Relaxed structures: Co3Pt2Ni3

In Co3Pt2Ni3, one Co atom in 12 (next to 2 Co, 6 Ni and 4 Pt) was replaced by Fe or Zn. All runs used one cell of 32 atoms, in which the atoms and the lattice relaxed.

Co3Pt2Ni3 (P-4m2), spin-polarized, relaxed in PBEsol:
{"group": "P-4m2", "cell": {"a": 3.616, "c": 7.169}, "sites": [["Co", "1b", 0.5, 0.5, 0], ["Co", "2g", 0, 0.5, 0.7518], ["Ni", "1c", 0.5, 0.5, 0.5], ["Ni", "2g", 0, 0.5, 0.2484], ["Pt", "1a", 0, 0, 0], ["Pt", "1d", 0, 0, 0.5]]}

Fe substituting for Co (next to 2 Co, 6 Ni and 4 Pt) in Co3Pt2Ni3 (P-4m2), 1 in 12, spin-polarized, relaxed in PBEsol:
32
Lattice="0 7.2419 0 -7.2388 0 0 3.6194 3.6209 7.1665" pbc="T T T"
Pt -7.233 0 0
Pt -3.625 0 0
Pt -3.611 3.621 0
Pt -0.008 3.621 0
Ni -3.613 1.815 1.782
Ni -0.007 1.815 1.782
Co -5.429 3.621 1.771
Co -1.81 3.621 1.78
Ni -3.613 5.427 1.782
Ni -0.007 5.427 1.782
Fe -5.429 7.242 1.802
Co -1.81 7.242 1.773
Ni -5.429 1.811 3.579
Ni -1.81 1.814 3.586
Pt -3.624 3.621 3.585
Pt 0.004 3.621 3.585
Ni -5.429 5.43 3.579
Ni -1.81 5.428 3.586
Pt -3.608 7.242 3.586
Pt -0.011 7.242 3.586
Ni -1.81 3.621 5.384
Ni 1.81 3.621 5.389
Co -3.62 5.43 5.389
Co 0 5.43 5.389
Ni -1.81 7.242 5.397
Ni 1.81 7.242 5.381
Co -3.62 9.054 5.389
Co 0 9.054 5.389
Co -1.81 5.446 7.152
Co 1.81 5.428 7.164
Co -1.81 9.038 7.152
Co 1.81 9.056 7.164

Zn substituting for Co (next to 2 Co, 6 Ni and 4 Pt) in Co3Pt2Ni3 (P-4m2), 1 in 12, spin-polarized, relaxed in PBEsol:
32
Lattice="0 7.2567 0 -7.2299 0 0 3.615 3.6283 7.1852" pbc="T T T"
Co -1.807 1.812 0
Co -1.807 5.444 0
Ni -3.586 1.834 1.789
Ni -0.029 1.834 1.789
Co -5.422 3.628 1.776
Co -1.807 3.628 1.785
Ni -3.586 5.423 1.789
Ni -0.029 5.423 1.789
Zn -5.422 7.257 1.82
Co -1.807 7.257 1.773
Ni -1.807 1.827 3.593
Pt -3.626 3.628 3.597
Pt 0.011 3.628 3.597
Ni -1.807 5.43 3.593
Ni 1.807 5.431 3.62
Pt -3.589 7.257 3.606
Pt -0.026 7.257 3.606
Ni 1.807 9.083 3.62
Ni -1.807 3.628 5.396
Ni 1.807 3.628 5.416
Co -3.612 5.441 5.403
Co -0.003 5.441 5.403
Ni -1.807 7.257 5.408
Ni 1.807 7.257 5.386
Co -3.612 9.072 5.403
Co -0.003 9.072 5.403
Co -1.807 5.473 7.128
Co -1.807 9.04 7.128
Pt -3.611 3.628 7.177
Pt -0.004 3.628 7.177
Pt 0.01 7.257 7.18
Pt 3.605 7.257 7.18
